Relaxed structures: Au5Cu3

Films of Au5Cu3 with (110) faces were cut to different thicknesses. Each has the bulk's composition, and bare surfaces. Indices refer to the conventional cell of the ordered crystal (P4/mmm). On the cubic axes of the simpler crystal in which Cu and Au aren't told apart, (110) is of the type {100}. The in-plane lattice was held at the bulk's, and all atoms relaxed.

Au5Cu3 (P4/mmm), relaxed in PBEsol:
{"group": "P4/mmm", "cell": {"a": 2.841, "c": 14.788}, "sites": [["Au", "1b", 0, 0, 0.5], ["Au", "2g", 0, 0, 0.2625], ["Au", "2h", 0.5, 0.5, 0.1182], ["Cu", "1a", 0, 0, 0], ["Cu", "2h", 0.5, 0.5, 0.3806]]}

The (110) surface of Au5Cu3 (P4/mmm), 4.0 Å film, relaxed in r2SCAN:
16
Lattice="14.8716 0 0 0 4.0573 0 0 0 14.9936" pbc="T T F"
Au 3.851 2.029 6.44
Au 11.021 2.029 6.44
Au 1.776 0 6.457
Au 13.095 0 6.457
Au 7.436 2.029 6.454
Cu 0 2.029 6.626
Cu 5.624 0 6.65
Cu 9.248 0 6.65
Cu 5.624 2.029 8.344
Cu 9.248 2.029 8.344
Cu 0 0 8.368
Au 7.436 0 8.54
Au 1.776 2.029 8.537
Au 13.095 2.029 8.537
Au 3.851 0 8.553
Au 11.021 0 8.553

The (110) surface of Au5Cu3 (P4/mmm), 4.0 Å film, relaxed in PBEsol:
16
Lattice="14.7882 0 0 0 4.0184 0 0 0 14.9936" pbc="T T F"
Au 1.775 0 6.474
Au 13.013 0 6.474
Au 3.818 2.009 6.463
Au 7.394 2.009 6.471
Au 10.971 2.009 6.463
Cu 5.594 0 6.643
Cu 9.194 0 6.643
Cu 0 2.009 6.623
Cu 0 0 8.37
Cu 5.594 2.009 8.35
Cu 9.194 2.009 8.35
Au 3.818 0 8.531
Au 7.394 0 8.522
Au 10.971 0 8.531
Au 1.775 2.009 8.519
Au 13.013 2.009 8.519

The (110) surface of Au5Cu3 (P4/mmm), 6.0 Å film, relaxed in r2SCAN:
24
Lattice="14.8716 0 0 0 4.0573 0 0 0 16.9873" pbc="T T F"
Au 1.716 0 6.454
Au 13.156 0 6.454
Au 3.904 2.029 6.47
Au 7.436 2.029 6.493
Au 10.967 2.029 6.47
Cu 5.65 0 6.58
Cu 9.222 0 6.58
Cu 0 2.029 6.568
Cu 0 0 8.494
Au 3.854 0 8.494
Au 7.436 0 8.494
Au 11.017 0 8.494
Au 1.779 2.029 8.494
Cu 5.636 2.029 8.494
Cu 9.236 2.029 8.494
Au 13.093 2.029 8.494
Cu 5.65 0 10.407
Cu 9.222 0 10.407
Cu 0 2.029 10.419
Au 1.716 0 10.533
Au 13.156 0 10.533
Au 3.904 2.029 10.517
Au 7.436 2.029 10.494
Au 10.967 2.029 10.517

The (110) surface of Au5Cu3 (P4/mmm), 6.0 Å film, relaxed in PBEsol:
24
Lattice="14.7882 0 0 0 4.0184 0 0 0 16.9873" pbc="T T F"
Au 1.73 0 6.481
Au 13.058 0 6.481
Au 3.863 2.009 6.49
Au 7.394 2.009 6.515
Au 10.925 2.009 6.49
Cu 5.613 0 6.59
Cu 9.176 0 6.59
Cu 0 2.009 6.584
Cu 0 0 8.494
Au 3.828 0 8.494
Au 7.394 0 8.494
Au 10.96 0 8.494
Au 1.775 2.009 8.494
Cu 5.603 2.009 8.494
Cu 9.185 2.009 8.494
Au 13.013 2.009 8.494
Cu 5.613 0 10.397
Cu 9.176 0 10.397
Cu 0 2.009 10.403
Au 1.73 0 10.506
Au 13.058 0 10.506
Au 3.863 2.009 10.497
Au 7.394 2.009 10.473
Au 10.925 2.009 10.497

The (110) surface of Au5Cu3 (P4/mmm), 8.0 Å film, relaxed in r2SCAN:
32
Lattice="14.8716 0 0 0 4.0573 0 0 0 18.9809" pbc="T T F"
Au 3.911 2.029 6.435
Au 7.436 2.029 6.424
Au 10.961 2.029 6.435
Au 1.776 0 6.458
Cu 5.688 0 6.527
Cu 9.184 0 6.527
Au 13.095 0 6.458
Cu 0 2.029 6.56
Cu 0 0 8.431
Cu 5.669 2.029 8.425
Cu 9.202 2.029 8.425
Au 3.934 0 8.482
Au 7.436 0 8.501
Au 10.938 0 8.482
Au 1.765 2.029 8.49
Au 13.107 2.029 8.49
Au 1.765 0 10.491
Au 13.107 0 10.491
Au 3.934 2.029 10.498
Au 7.436 2.029 10.48
Au 10.938 2.029 10.498
Cu 5.669 0 10.556
Cu 9.202 0 10.556
Cu 0 2.029 10.55
Cu 0 0 12.421
Au 3.911 0 12.545
Au 10.961 0 12.545
Au 1.776 2.029 12.523
Cu 5.688 2.029 12.453
Cu 9.184 2.029 12.453
Au 13.095 2.029 12.523
Au 7.436 0 12.557

The (110) surface of Au5Cu3 (P4/mmm), 8.0 Å film, relaxed in PBEsol:
32
Lattice="14.7882 0 0 0 4.0184 0 0 0 18.9809" pbc="T T F"
Au 1.772 0 6.481
Au 13.017 0 6.481
Au 3.859 2.009 6.473
Au 7.394 2.009 6.477
Au 10.929 2.009 6.473
Cu 5.638 0 6.562
Cu 9.15 0 6.562
Cu 0 2.009 6.569
Cu 0 0 8.44
Cu 5.623 2.009 8.446
Cu 9.165 2.009 8.446
Au 3.879 0 8.491
Au 7.394 0 8.508
Au 10.909 0 8.491
Au 1.754 2.009 8.494
Au 13.034 2.009 8.494
Au 1.754 0 10.487
Cu 5.623 0 10.535
Cu 9.165 0 10.535
Au 13.034 0 10.487
Cu 0 2.009 10.541
Au 3.879 2.009 10.49
Au 7.394 2.009 10.473
Au 10.909 2.009 10.49
Cu 0 0 12.412
Cu 5.638 2.009 12.419
Cu 9.15 2.009 12.419
Au 3.859 0 12.508
Au 7.394 0 12.504
Au 10.929 0 12.508
Au 1.772 2.009 12.5
Au 13.017 2.009 12.5

The (110) surface of Au5Cu3 (P4/mmm), 10.0 Å film, relaxed in r2SCAN:
40
Lattice="14.8716 0 0 0 4.0573 0 0 0 20.9746" pbc="T T F"
Au 1.765 0 6.434
Au 13.107 0 6.434
Au 3.897 2.029 6.435
Au 10.974 2.029 6.435
Cu 5.66 0 6.541
Cu 9.211 0 6.541
Cu 0 2.029 6.534
Au 7.436 2.029 6.456
Cu 0 0 8.404
Cu 5.654 2.029 8.423
Cu 9.218 2.029 8.423
Au 3.893 0 8.469
Au 7.436 0 8.488
Au 10.979 0 8.469
Au 1.765 2.029 8.471
Au 13.107 2.029 8.471
Au 1.718 0 10.487
Cu 5.657 0 10.487
Cu 9.215 0 10.487
Au 13.154 0 10.487
Cu 0 2.029 10.487
Au 3.934 2.029 10.487
Au 7.436 2.029 10.487
Au 10.938 2.029 10.487
Au 3.893 0 12.506
Au 7.436 0 12.486
Au 10.979 0 12.506
Au 1.765 2.029 12.504
Au 13.107 2.029 12.504
Cu 0 0 12.571
Cu 5.654 2.029 12.551
Cu 9.218 2.029 12.551
Cu 5.66 0 14.433
Cu 9.211 0 14.433
Cu 0 2.029 14.441
Au 1.765 0 14.541
Au 13.107 0 14.541
Au 3.897 2.029 14.539
Au 7.436 2.029 14.519
Au 10.974 2.029 14.539

The (110) surface of Au5Cu3 (P4/mmm), 10.0 Å film, relaxed in PBEsol:
40
Lattice="14.7882 0 0 0 4.0184 0 0 0 20.9746" pbc="T T F"
Au 1.768 0 6.473
Au 13.02 0 6.473
Au 3.857 2.009 6.478
Au 7.394 2.009 6.499
Au 10.931 2.009 6.478
Cu 5.623 0 6.572
Cu 9.166 0 6.572
Cu 0 2.009 6.564
Cu 0 0 8.426
Cu 5.617 2.009 8.448
Cu 9.171 2.009 8.448
Au 3.857 0 8.486
Au 7.394 0 8.504
Au 10.931 0 8.486
Au 1.761 2.009 8.485
Au 13.027 2.009 8.485
Au 1.721 0 10.487
Cu 5.619 0 10.487
Cu 9.169 0 10.487
Au 13.067 0 10.487
Cu 0 2.009 10.487
Au 3.888 2.009 10.487
Au 7.394 2.009 10.487
Au 10.9 2.009 10.487
Cu 0 0 12.548
Au 3.857 0 12.489
Au 7.394 0 12.47
Au 10.931 0 12.489
Au 1.761 2.009 12.489
Cu 5.617 2.009 12.526
Cu 9.171 2.009 12.526
Au 13.027 2.009 12.489
Cu 5.623 0 14.403
Cu 9.166 0 14.403
Cu 0 2.009 14.411
Au 1.768 0 14.502
Au 13.02 0 14.502
Au 3.857 2.009 14.497
Au 7.394 2.009 14.475
Au 10.931 2.009 14.497
